Relaxed structures: TiNb3S6

In TiNb3S6, one S atom in 24 was replaced by N or P. All runs used one cell of 40 atoms, in which the atoms and the lattice relaxed.

TiNb3S6 (P6322), spin-polarized, relaxed in r2SCAN:
{"group": "P6_322", "cell": {"a": 5.788, "c": 12.502}, "sites": [["Nb", "2a", 0, 0, 0], ["Nb", "4f", "1/3", "2/3", 0.0023], ["S", "12i", 0.0025, 0.3342, 0.6261], ["Ti", "2d", "1/3", "2/3", 0.75]]}

N substituting for S in TiNb3S6 (P6322), 1 in 24, spin-polarized, relaxed in r2SCAN (doubtful: the cells may be in different spin or electronic states, so their differences needn't come from the stated change):
40
Lattice="5.7744 -0.011 -0.0198 -2.8967 4.9929 -0.0277 -0.085 -0.1858 24.7955" pbc="T T T"
Nb 0.079 3.425 0.04
Nb 0.053 0.234 0.181
Nb 3.099 1.8 0.178
N -0.797 1.911 1.335
S 2.035 0.081 1.706
S 1.971 3.453 1.681
Ti -0.207 2.942 2.813
S 0.848 1.47 4.488
S 3.763 3.126 4.464
S 0.861 4.779 4.503
Nb 2.793 1.464 6.046
Nb 2.779 4.793 6.046
Nb -0.091 3.142 6.091
S 3.748 3.142 7.623
S 0.872 4.821 7.638
S 0.877 1.479 7.652
Ti 2.798 1.504 9.207
S 4.724 1.506 10.763
S 1.85 3.182 10.758
S -1.053 4.86 10.764
Nb -0.074 3.198 12.321
Nb 2.805 4.855 12.323
Nb 2.81 1.534 12.373
S 4.752 1.541 13.915
S 1.846 3.214 13.919
S -1.043 4.864 13.916
Ti -0.067 3.218 15.487
S 3.793 -0.113 17.065
S 0.891 1.566 17.056
S -1.983 3.242 17.053
Nb 2.827 1.574 18.604
Nb -0.054 -0.083 18.652
Nb -0.058 3.238 18.651
S 3.804 -0.07 20.216
S 0.918 1.581 20.218
S -1.989 3.256 20.205
Ti 2.84 1.605 21.773
S -0.952 1.592 23.269
S 1.917 0.001 23.401
S 1.994 3.272 23.374

N substituting for S in TiNb3S6 (P6322), 1 in 24, spin-polarized, relaxed in PBEsol:
40
Lattice="5.6974 -0.0106 -0.021 -2.8579 4.9257 -0.0297 -0.0903 -0.199 24.441" pbc="T T T"
Nb 0.08 3.392 0.023
Nb 0.059 0.235 0.163
Nb 3.057 1.784 0.151
N -0.792 1.887 1.303
S 2.014 0.103 1.69
S 1.959 3.42 1.661
Ti -0.195 2.918 2.788
S 0.842 1.428 4.416
S 3.689 3.072 4.391
S 0.845 4.712 4.423
Nb 2.749 1.436 5.98
Nb -0.101 3.088 6.009
Nb 2.74 4.717 5.971
S 0.85 1.453 7.58
S 3.701 3.1 7.556
S 0.857 4.737 7.561
Ti 2.757 1.469 9.084
S 4.664 1.471 10.587
S 1.812 3.128 10.583
S -1.05 4.766 10.582
Nb 2.762 4.775 12.148
Nb 2.768 1.495 12.194
Nb -0.083 3.14 12.152
S 4.675 1.496 13.747
S 1.824 3.153 13.745
S -1.037 4.794 13.742
Ti -0.072 3.165 15.264
S 3.746 -0.107 16.788
S 0.885 1.531 16.785
S -1.968 3.188 16.781
Nb 2.791 1.545 18.339
Nb -0.055 -0.089 18.382
Nb -0.06 3.189 18.373
S 3.756 -0.086 19.948
S 0.897 1.558 19.948
S -1.955 3.216 19.94
Ti 2.804 1.571 21.452
S -0.934 1.564 22.895
S 1.879 -0.018 23.023
S 1.957 3.227 22.996

P substituting for S in TiNb3S6 (P6322), 1 in 24, spin-polarized, relaxed in r2SCAN (doubtful: the cells may be in different spin or electronic states, so their differences needn't come from the stated change):
40
Lattice="5.8004 0.0027 0.0009 -2.8979 5.0239 0.0005 0.004 0.0045 24.9309" pbc="T T T"
Nb 0 0.001 0.038
Nb -0.004 3.345 0.02
Nb 2.902 1.672 0.07
P 4.838 1.659 1.644
S 1.926 3.364 1.607
S -0.969 5.015 1.608
Ti -0.024 3.31 3.052
S 3.879 0.004 4.622
S 0.964 1.679 4.623
S -1.928 3.367 4.623
Nb 0.005 0.01 6.199
Nb 2.904 1.685 6.172
Nb 0.002 3.355 6.215
S 3.869 0.02 7.761
S 0.976 1.678 7.769
S 3.863 3.356 7.768
Ti 2.907 1.683 9.329
S 1.938 0.015 10.882
S 4.834 1.669 10.881
S 1.955 3.347 10.888
Nb 0.006 3.348 12.427
Nb 2.911 1.678 12.481
Nb -2.891 5.025 12.454
S -0.948 1.677 14.026
S 1.932 3.362 14.027
S -0.959 5.011 14.021
Ti 0.003 3.352 15.59
S 0.956 1.688 17.146
S -1.922 3.365 17.139
S 0.974 5.019 17.14
Nb 0.002 0.006 18.711
Nb 2.905 1.685 18.685
Nb 0 3.356 18.739
S 3.87 0.022 20.279
S 0.978 1.672 20.284
S 3.858 3.356 20.286
Ti 2.905 1.678 21.852
S 1.933 0.015 23.388
S 4.825 1.672 23.404
S 1.948 3.343 23.397

P substituting for S in TiNb3S6 (P6322), 1 in 24, spin-polarized, relaxed in PBEsol:
40
Lattice="5.7207 0.0025 0.0009 -2.8581 4.9559 0.0014 0.0037 0.0088 24.5658" pbc="T T T"
Nb 2.856 1.648 0.034
Nb -0.004 3.3 0
Nb 2.858 4.953 0.009
S 1.895 0.001 1.579
P 4.759 1.621 1.632
S 1.912 3.311 1.579
Ti -0.016 3.278 3.026
S 3.832 0.02 4.544
S 0.96 1.648 4.55
S -1.913 3.321 4.55
Nb 0.005 0.01 6.126
Nb 2.867 1.663 6.105
Nb 0.007 3.313 6.135
S 3.822 0.008 7.693
S 0.955 1.659 7.695
S -1.901 3.317 7.695
Ti 2.866 1.663 9.201
S 1.906 0.012 10.705
S -0.947 1.654 10.706
S 1.919 3.318 10.707
Nb 0.005 0.008 12.279
Nb 2.866 1.661 12.301
Nb 0.006 3.312 12.258
S 1.906 0.006 13.852
S -0.943 1.656 13.852
S 1.914 3.319 13.853
Ti 0.006 3.311 15.359
S 0.954 1.655 16.866
S -1.904 3.315 16.866
S 0.964 4.962 16.867
Nb 2.865 1.659 18.42
Nb -2.855 4.961 18.438
Nb 0.005 3.311 18.46
S 0.953 1.651 20.011
S 3.815 3.317 20.014
S 0.967 4.963 20.014
Ti 2.86 1.659 21.525
S 4.767 1.656 23.015
S 1.906 3.311 22.996
S -0.958 4.962 22.996
